Crystal record: AgIn8Bi2 (C2/m)

The starting structure is a calculated one from the Alexandria database (agm005926631).

We optimised the atoms and lattice with plane-wave PBEsol in VASP, keeping the symmetry.

Computing times, on virtual CPUs of a shared Intel Xeon server
Method | k-points | One run
PBEsol (VASP) | 7×7×5 | 4.4 min on 8 CPUs
r2SCAN (VASP) | 7×7×5 | 4.5 min on 16 CPUs
One run is the wall time to compute the 11-atom cell from scratch, at fixed geometry with those k-points, plus any analysis of its bands, orbitals and charges, which differs between methods.

The density of states is a broadened average over interpolated bands, and can be 20% or more from the value at the Fermi level itself. The k-mesh alone can make changes of about 3% in the density of states, so its trend here is hardly resolved.

The crystal is monoclinic (C2/m). Its primitive cell in fractional coordinates:
a, b, c = 8.708, 8.708, 6.934 Å; α, β, γ = 103.57°, 103.57°, 33.91°
Ag 0 0 0
In 0.0882 0.0882 0.4233
In 0.9118 0.9118 0.5767
In 0.157 0.157 0.8912
In 0.843 0.843 0.1088
In 0.3482 0.3482 0.8218
In 0.6518 0.6518 0.1782
In 0.4714 0.4714 0.256
In 0.5286 0.5286 0.744
Bi 0.2826 0.2826 0.3311
Bi 0.7174 0.7174 0.6689

In PBEsol it is unstable against its elements.

Property | PBEsol
Formation energy (eV/atom) | 0.028
Volume per atom (Å³) | 25.86
Density of states within 0.4 eV of E_F (states/eV per atom) | 0.45

It has no band gap in PBEsol, and the states at the Fermi level are mainly In p, In s and Bi p. The machine-learned potential PET-MAD-S 1.6 has no result, as it relaxes the parent to another structure.